Relaxed structures: Cu6Hg3As4S12

One point defect at a time was put into Cu6Hg3As4S12: As vacancy (site 2 of 2); Hg-on-As antisite (site 2 of 2). The perfect cell has 25 atoms. Its lattice was held, and the atoms relaxed.

A neutral As vacancy (site 2 of 2) in Cu6Hg3As4S12 (R3), 25-atom cell, relaxed in PBEsol:
{"group": "R3", "cell": {"a": 13.632, "c": 9.249}, "sites": [["As", "9b", 0.0522, 0.8836, 0.3118], ["Cu", "9b", 0.1062, 0.7409, 0.6371], ["Cu", "9b", 0.1672, 0.0555, 0.6416], ["Hg", "9b", 0.0481, 0.4486, 0.6329], ["S", "9b", 0.0151, 0.4425, 0.9129], ["S", "9b", 0.0622, 0.8737, 0.5588], ["S", "9b", 0.0935, 0.725, 0.8858], ["S", "9b", 0.1617, 0.0651, 0.8819]]}

A neutral Hg-on-As antisite (site 2 of 2) in Cu6Hg3As4S12 (R3), 25-atom cell, relaxed in PBEsol:
{"group": "R3", "cell": {"a": 13.632, "c": 9.249}, "sites": [["As", "9b", 0.0474, 0.8854, 0.3134], ["Cu", "9b", 0.0932, 0.7426, 0.6456], ["Cu", "9b", 0.1705, 0.056, 0.6384], ["Hg", "3a", 0, 0, 0.9413], ["Hg", "9b", 0.0288, 0.4441, 0.6386], ["S", "9b", 0.0208, 0.449, 0.9152], ["S", "9b", 0.0588, 0.8773, 0.5615], ["S", "9b", 0.0909, 0.7219, 0.8888], ["S", "9b", 0.1973, 0.0723, 0.8806]]}
